Relaxed structures: RuNi2Cu

Films of RuNi2Cu with (11-20) faces were cut to different thicknesses. Each has the bulk's composition, and bare surfaces. The in-plane lattice was held at the bulk's, and all atoms relaxed.

RuNi2Cu (R3m), spin-polarized, relaxed in r2SCAN:
{"group": "R3m", "cell": {"a": 2.562, "c": 24.753}, "sites": [["Cu", "3a", 0, 0, 0.7468], ["Ni", "3a", 0, 0, 0.2524], ["Ni", "3a", 0, 0, 0.9986], ["Ru", "3a", 0, 0, 0.5022]]}

RuNi2Cu (R3m), spin-polarized, relaxed in r2SCAN+rVV10:
{"group": "R3m", "cell": {"a": 2.554, "c": 24.655}, "sites": [["Cu", "3a", 0, 0, 0.7468], ["Ni", "3a", 0, 0, 0.2524], ["Ni", "3a", 0, 0, 0.9987], ["Ru", "3a", 0, 0, 0.5022]]}

The (11-20) surface of RuNi2Cu (R3m), 3.8 Å film, spin-polarized, relaxed in r2SCAN:
12
Lattice="8.3828 0.0074 0 -0.7872 4.3679 0 0 0 15.5528" pbc="T T F"
Ru 4.153 0.007 6.575
Ni 1.826 1.066 6.636
Ni -0.35 2.193 6.649
Cu 5.772 3.286 6.563
Cu 6.177 1.112 7.776
Ru 3.756 2.172 7.776
Ni 1.439 3.306 7.776
Ni -0.781 4.365 7.776
Ni 1.826 1.066 8.917
Ni -0.35 2.193 8.904
Ru 4.153 0.007 8.978
Cu 5.772 3.286 8.99

The (11-20) surface of RuNi2Cu (R3m), 3.8 Å film, spin-polarized, relaxed in PBEsol:
12
Lattice="8.3103 0.0001 0 -0.7842 4.3514 0 0 0 15.5528" pbc="T T F"
Ru 4.099 0.015 6.591
Ni 1.846 1.068 6.627
Cu 5.699 3.278 6.554
Ni -0.343 2.159 6.653
Cu 6.11 1.113 7.776
Ru 3.7 2.189 7.776
Ni 1.433 3.266 7.776
Ni -0.764 4.324 7.776
Ni 1.846 1.068 8.925
Ni -0.343 2.159 8.9
Ru 4.099 0.015 8.962
Cu 5.699 3.278 8.999

The (11-20) surface of RuNi2Cu (R3m), 5.1 Å film, spin-polarized, relaxed in r2SCAN:
16
Lattice="8.3828 0.0074 0 -0.7872 4.3679 0 0 0 16.8292" pbc="T T F"
Cu 5.795 3.299 6.592
Ru 3.353 4.367 6.567
Ni 1.815 1.072 6.688
Ni -0.353 2.185 6.69
Ru 3.775 2.184 7.634
Cu 6.154 1.094 7.715
Ni 1.444 3.304 7.72
Ni -0.771 4.358 7.803
Ni -0.378 2.174 9.026
Ni 1.837 1.12 9.109
Cu 5.76 3.277 9.115
Ru 3.381 4.368 9.196
Ni 0.041 0.002 10.14
Ni 1.422 3.256 10.142
Cu 6.189 1.115 10.237
Ru 3.747 2.183 10.263

The (11-20) surface of RuNi2Cu (R3m), 5.1 Å film, spin-polarized, relaxed in PBEsol:
16
Lattice="8.3103 0.0001 0 -0.7842 4.3514 0 0 0 16.8292" pbc="T T F"
Ru 4.068 0.015 6.602
Cu 5.716 3.282 6.576
Ni 1.83 1.072 6.651
Ni -0.343 2.168 6.711
Cu 6.101 1.096 7.732
Ru 3.728 2.182 7.668
Ni 1.451 3.259 7.745
Ni -0.758 4.332 7.757
Ni 1.843 1.083 9.085
Ni -0.366 2.156 9.072
Cu 5.709 3.272 9.097
Ru 4.12 0.006 9.161
Ni -0.735 4.344 10.118
Ru 3.676 2.191 10.227
Ni 1.438 3.248 10.178
Cu 6.108 1.106 10.254

The (11-20) surface of RuNi2Cu (R3m), 6.4 Å film, spin-polarized, relaxed in r2SCAN:
20
Lattice="8.3828 0.0074 0 -0.7872 4.3679 0 0 0 18.1056" pbc="T T F"
Ru 3.345 4.363 6.52
Cu 5.783 3.299 6.588
Ni 1.808 1.081 6.684
Ni -0.343 2.18 6.717
Cu 6.159 1.104 7.733
Ru 3.75 2.173 7.674
Ni 1.448 3.304 7.748
Ni -0.77 4.362 7.797
Ru 4.182 0.005 9.053
Ni 1.857 1.086 9.053
Ni -0.353 2.189 9.053
Cu 5.772 3.272 9.053
Ni -0.77 4.362 10.308
Cu 6.159 1.104 10.372
Ru 3.75 2.173 10.432
Ni 1.448 3.304 10.358
Ni 1.808 1.081 11.422
Ni -0.343 2.18 11.389
Cu 5.783 3.299 11.518
Ru 3.345 4.363 11.585

The (11-20) surface of RuNi2Cu (R3m), 6.4 Å film, spin-polarized, relaxed in PBEsol:
20
Lattice="8.3103 0.0001 0 -0.7842 4.3514 0 0 0 18.1056" pbc="T T F"
Ru 4.096 0.009 6.578
Cu 5.732 3.286 6.571
Ni 1.804 1.055 6.676
Ni -0.345 2.173 6.728
Ru 3.709 2.184 7.646
Cu 6.103 1.099 7.747
Ni 1.451 3.267 7.773
Ni -0.766 4.337 7.809
Ni 1.85 1.095 9.053
Ni -0.364 2.172 9.053
Cu 5.698 3.256 9.053
Ru 3.34 4.35 9.053
Ni 1.451 3.267 10.332
Ni -0.766 4.337 10.297
Cu 6.103 1.099 10.358
Ru 3.709 2.184 10.46
Ni 1.804 1.055 11.43
Ni -0.345 2.173 11.377
Ru 4.096 0.009 11.528
Cu 5.732 3.286 11.534

The (11-20) surface of RuNi2Cu (R3m), 7.7 Å film, spin-polarized, relaxed in r2SCAN:
24
Lattice="8.3828 0.0074 0 -0.7872 4.3679 0 0 0 19.382" pbc="T T F"
Ru 3.327 4.359 6.49
Cu 5.795 3.306 6.606
Ni 1.798 1.083 6.711
Ni -0.35 2.192 6.741
Cu 6.153 1.097 7.728
Ru 3.779 2.179 7.666
Ni 1.449 3.313 7.776
Ni -0.774 4.359 7.84
Ni 1.848 1.083 9.059
Ni -0.355 2.182 9.068
Cu 5.779 3.274 9.085
Ru 3.371 4.364 9.052
Cu 6.173 1.09 10.297
Ru 3.764 2.18 10.33
Ni 1.455 3.267 10.323
Ni -0.748 4.366 10.314
Ni -0.381 2.175 11.542
Ni 1.843 1.129 11.606
Cu 5.759 3.281 11.654
Ru 3.385 4.363 11.716
Ni 0.043 0.008 12.641
Ni 1.404 3.267 12.671
Cu 6.189 1.122 12.776
Ru 3.72 2.175 12.892

The (11-20) surface of RuNi2Cu (R3m), 7.7 Å film, spin-polarized, relaxed in PBEsol:
24
Lattice="8.3103 0.0001 0 -0.7842 4.3514 0 0 0 19.382" pbc="T T F"
Ru 4.077 0.002 6.589
Cu 5.745 3.302 6.575
Ni 1.806 1.045 6.667
Ni -0.336 2.169 6.749
Ru 3.72 2.185 7.601
Cu 6.098 1.105 7.753
Ni 1.45 3.253 7.817
Ni -0.762 4.337 7.843
Ru 4.101 0.001 9.09
Ni 1.847 1.097 9.056
Ni -0.367 2.17 9.085
Cu 5.703 3.267 9.062
Cu 6.095 1.091 10.32
Ru 3.709 2.177 10.292
Ni 1.454 3.272 10.326
Ni -0.759 4.346 10.297
Ni -0.369 2.162 11.539
Ni 1.843 1.077 11.566
Cu 5.706 3.281 11.629
Ru 4.112 0.009 11.781
Ni -0.728 4.345 12.633
Ni 1.414 3.221 12.715
Cu 6.137 1.126 12.807
Ru 3.684 2.177 12.793

The (11-20) surface of RuNi2Cu (R3m), 7.7 Å film, spin-polarized, relaxed in r2SCAN+rVV10:
24
Lattice="8.3501 0.0063 0 -0.7847 4.3541 0 0 0 19.382" pbc="T T F"
Ru 3.313 4.344 6.493
Cu 5.773 3.297 6.61
Ni 1.79 1.077 6.713
Ni -0.35 2.186 6.743
Cu 6.129 1.094 7.736
Ru 3.764 2.172 7.671
Ni 1.444 3.299 7.785
Ni -0.772 4.346 7.847
Ni 1.841 1.08 9.061
Ni -0.355 2.175 9.069
Cu 5.756 3.263 9.086
Ru 3.359 4.35 9.055
Cu 6.148 1.086 10.296
Ru 3.751 2.173 10.328
Ni 1.448 3.257 10.321
Ni -0.747 4.352 10.313
Ni -0.38 2.169 11.535
Ni 1.836 1.122 11.597
Cu 5.736 3.271 11.646
Ru 3.372 4.349 11.711
Ni 0.042 0.009 12.639
Ni 1.397 3.254 12.669
Cu 6.165 1.12 12.772
Ru 3.706 2.167 12.889
